VAl2Mo2C5 (R3m)

This crystal was modelled from WTi2Mo2C5 (R3m; itself made from Ta4WC5 by substitution) by replacing Ti by Al, then replacing W by V.

VASP relaxed the cell in r2SCAN, with PBE PAW potentials (C, Al, V_sv, Mo_sv), a 520 eV cutoff, Gaussian smearing of 0.1 eV. That geometry also served for RPA@r2SCAN (VASP). A copy was also relaxed with PBEsol (VASP) and the machine-learned potential SevenNet-0.

Computing times, on virtual CPUs of a shared Intel Xeon server
Method | k-points | One run
r2SCAN (VASP) | 11×11×11 | 3.2 min on 6 CPUs
PBEsol (VASP) | 11×11×11 | 2.8 min on 2 CPUs
SCAN+rVV10 (VASP) | 11×11×11 | 8.8 min on 2 CPUs
LAK (VASP) | 11×11×11 | 5.2 min on 4 CPUs
RPA@r2SCAN (VASP) | n/a | 3 h on 16 CPUs
SevenNet-0 | n/a | under 1 s on 1 CPU
One run is the wall time to compute the 10-atom cell from scratch, at fixed geometry with those k-points, plus any analysis of its bands, orbitals and charges, which differs between methods. The RPA's time for a cell covers about twenty starts of its program, on the primitive cell and several k-meshes, which count as one run.

The formation energy's elemental references include diamond-cubic C. The RPA's numerical error is about 5 meV per atom in a crystal with a clear gap and 15 in one without, or at times three times that, so it doesn't resolve smaller differences. The density of states is a broadened average over interpolated bands, and can be 20% or more from the value at the Fermi level itself.

The crystal is trigonal (R3m). Its primitive cell in extended XYZ format, in Å:
10
Lattice="1.5 -2.5981 0 1.5 2.5981 0 -1.5 0.866 12.5407" pbc="T T T"
C 0 1.732 9.999
C 0 0 0.037
C 1.5 -0.866 2.552
C 0 0 7.405
C 1.5 0.866 5.075
Al 0 0 3.744
Al 1.5 0.866 1.401
Mo 0 0 11.309
Mo 1.5 0.866 8.661
V 1.5 -0.866 6.25

At 0 K, SevenNet-0 finds it unstable, with imaginary vibration at the zone centre (down to 81i cm⁻¹).

Formation energy (eV/atom): r2SCAN gives 0.004, PBEsol gives 0.049, RPA@r2SCAN gives 0.049, SevenNet-0 gives 0.052
Volume per atom (Å³): r2SCAN gives 9.77, PBEsol gives 9.64, SevenNet-0 gives 10.14
Density of states at E_F (states/eV per atom): r2SCAN gives 0.40, PBEsol gives 0.40

It has no band gap in r2SCAN, and the states at the Fermi level are mainly Mo d and C p.